Relaxed structures: BiSbS3

Sheets with different numbers of (001) layers were taken from layered BiSbS3, stacked as in the bulk. Indices refer to the conventional cell of the ordered crystal (C2/m). Each sheet stands free in vacuum, and its atoms and in-plane lattice relaxed.

BiSbS3 (C2/m), relaxed in vdW-DF2 (VASP):
{"group": "C2/m", "cell": {"a": 15.37, "b": 4.009, "c": 9.593, "beta": 95.43}, "sites": [["Bi", "4i", 0.2393, 0, 0.1923], ["S", "4i", 0.0587, 0.5, 0.3464], ["S", "4i", 0.1474, 0.5, 0.9999], ["S", "4i", 0.1594, 0, 0.6521], ["Sb", "4i", 0.0218, 0, 0.7862]]}

A sheet of BiSbS3 (C2/m), 1 layer, relaxed in HSE06+D3 (VASP):
10
Lattice="7.4805 0.0265 0 -0.9919 3.6959 0 0 0 19.467" pbc="T T F"
S 6.476 1.738 6.443
S 2.483 0.666 6.565
Sb 0.419 0.113 7.782
Bi 3.324 2.873 7.973
S 1.52 2.389 9.701
S 4.969 1.333 9.766
Bi 3.165 0.849 11.494
Sb 6.069 3.61 11.685
S 4.006 3.056 12.902
S 0.012 1.984 13.025

A sheet of BiSbS3 (C2/m), 1 layer, relaxed in rev-vdW-DF2 (VASP):
10
Lattice="7.398 -0.0082 0 -0.9982 3.7194 0 0 0 19.467" pbc="T T F"
S 2.464 0.661 6.508
S 6.326 1.698 6.469
Sb 0.418 0.112 7.835
Bi 3.318 2.884 7.93
S 1.456 2.384 9.684
S 4.944 1.327 9.783
Bi 3.082 0.827 11.537
Sb 5.982 3.599 11.632
S 0.074 2.013 12.998
S 3.935 3.05 12.959

A sheet of BiSbS3 (C2/m), 1 layer, relaxed in r2SCAN+D3(BJ) (VASP):
10
Lattice="7.4475 0.0121 0 -0.9947 3.7063 0 0 0 19.467" pbc="T T F"
S 6.422 1.724 6.432
S 2.483 0.666 6.54
Sb 0.419 0.113 7.778
Bi 3.329 2.88 7.961
S 1.496 2.388 9.691
S 4.956 1.33 9.776
Bi 3.123 0.838 11.506
Sb 6.033 3.606 11.689
S 3.969 3.052 12.927
S 0.03 1.995 13.035

A sheet of BiSbS3 (C2/m), 1 layer, relaxed in vdW-DF2 (VASP):
10
Lattice="7.9128 0.0548 0 -1.0358 3.8595 0 0 0 19.467" pbc="T T F"
S 6.873 1.845 6.295
S 2.644 0.71 6.42
Sb 0.472 0.127 7.63
Bi 3.478 3.002 7.91
S 5.239 1.406 9.724
S 1.638 2.508 9.743
Bi 3.399 0.912 11.557
Sb 6.405 3.788 11.837
S 4.233 3.205 13.047
S 0.004 2.07 13.172

A sheet of BiSbS3 (C2/m), 2 layers, relaxed in HSE06+D3 (VASP):
20
Lattice="7.4834 0.0275 0 -0.9918 3.6955 0 0 0 28.4337" pbc="T T F"
S 6.531 1.753 6.177
S 2.531 0.679 6.307
Sb 0.466 0.125 7.519
Bi 3.37 2.885 7.717
S 1.571 2.403 9.447
S 5.007 1.344 9.512
Bi 3.201 0.859 11.249
Sb 6.104 3.619 11.372
S 4.061 3.071 12.645
S 0.104 2.009 12.67
S 1.846 0.495 15.789
S 5.803 1.557 15.764
Sb 6.294 3.67 17.062
Bi 2.706 2.707 17.184
S 0.9 2.222 18.922
S 4.336 1.164 18.986
Bi 2.537 0.681 20.716
Sb 5.441 3.441 20.915
S 3.376 2.887 22.127
S 6.859 1.841 22.256

A sheet of BiSbS3 (C2/m), 2 layers, relaxed in rev-vdW-DF2 (VASP):
20
Lattice="7.4275 -0.004 0 -1 3.7263 0 0 0 28.4337" pbc="T T F"
S 2.454 0.658 6.528
S 6.345 1.703 6.47
Sb 0.393 0.105 7.835
Bi 3.301 2.883 7.951
S 1.445 2.385 9.704
S 4.909 1.317 9.812
Bi 3.022 0.811 11.579
Sb 5.926 3.588 11.573
S 0.101 2.024 12.867
S 3.908 3.046 12.99
S 1.94 0.521 15.444
S 5.747 1.542 15.567
Bi 2.826 2.756 16.855
Sb 6.349 3.701 16.861
S 0.939 2.249 18.622
S 4.403 1.182 18.729
Bi 2.546 0.683 20.483
Sb 5.455 3.461 20.599
S 3.394 2.908 21.906
S -0.497 1.864 21.964

A sheet of BiSbS3 (C2/m), 2 layers, relaxed in r2SCAN+D3(BJ) (VASP):
20
Lattice="7.4547 0.0132 0 -0.9951 3.7078 0 0 0 28.4337" pbc="T T F"
S 6.457 1.733 6.311
S 2.508 0.673 6.432
Sb 0.437 0.117 7.658
Bi 3.349 2.886 7.857
S 1.522 2.396 9.587
S 4.962 1.332 9.676
Bi 3.118 0.837 11.419
Sb 6.025 3.604 11.505
S 0.107 2.016 12.786
S 3.991 3.058 12.828
S 1.886 0.506 15.606
S 5.77 1.549 15.647
Sb 6.313 3.682 16.929
Bi 2.759 2.728 17.015
S 4.356 1.169 18.847
S 0.915 2.233 18.757
Bi 2.528 0.679 20.576
Sb 5.44 3.447 20.775
S 3.37 2.892 22.001
S 6.875 1.845 22.123

A sheet of BiSbS3 (C2/m), 2 layers, relaxed in vdW-DF2 (VASP):
20
Lattice="7.9339 0.0581 0 -1.0369 3.8639 0 0 0 28.4337" pbc="T T F"
S 6.962 1.868 5.998
S 2.71 0.727 6.137
Sb 0.532 0.143 7.334
Bi 3.541 3.021 7.626
S 5.29 1.42 9.446
S 1.707 2.529 9.46
Bi 3.44 0.923 11.289
Sb 6.447 3.801 11.472
S 0.124 2.104 12.736
S 4.3 3.225 12.773
S 1.977 0.53 15.661
S 6.153 1.651 15.698
Sb 6.726 3.876 16.962
Bi 2.837 2.832 17.145
S 4.57 1.226 18.974
S 0.987 2.336 18.988
Bi 2.735 0.734 20.807
Sb 5.745 3.613 21.099
S 3.567 3.028 22.297
S 7.248 1.945 22.435
